Relaxed structures: Pb2CGe

The amount of N in Pb2CGe was varied, by putting it in place of one C atom in cells of 28 and 16 atoms. In each cell the atoms and the lattice relaxed.

N substituting for C in Pb2CGe (R3m), 14.3% N, relaxed in PBEsol:
{"group": "R3", "cell": {"a": 10.743, "c": 20.915}, "sites": [["C", "9b", 0.0465, 0.8102, 0.7912], ["C", "9b", 0.142, 0.4301, 0.1245], ["Ge", "3a", 0, 0, 0.6208], ["Ge", "9b", 0.0444, 0.8089, 0.2875], ["Ge", "9b", 0.1427, 0.4268, 0.6225], ["N", "3a", 0, 0, 0.1238], ["Pb", "3a", 0, 0, 0.0152], ["Pb", "3a", 0, 0, 0.4885], ["Pb", "9b", 0.0445, 0.8084, 0.682], ["Pb", "9b", 0.0482, 0.8087, 0.1544], ["Pb", "9b", 0.1412, 0.4299, 0.0155], ["Pb", "9b", 0.1437, 0.4296, 0.4895]]}

N substituting for C in Pb2CGe (R3m), 25% N, relaxed in PBEsol:
{"group": "R3m", "cell": {"a": 8.143, "c": 20.833}, "sites": [["C", "9b", 0.0002, 0.5001, 0.8758], ["Ge", "3a", 0, 0, 0.3784], ["Ge", "9b", 0.1684, 0.3368, 0.7114], ["N", "3a", 0, 0, 0.8741], ["Pb", "3a", 0, 0, 0.5111], ["Pb", "3a", 0, 0, 0.9829], ["Pb", "9b", 0.1673, 0.3347, 0.3188], ["Pb", "9b", 0.1676, 0.3351, 0.845]]}
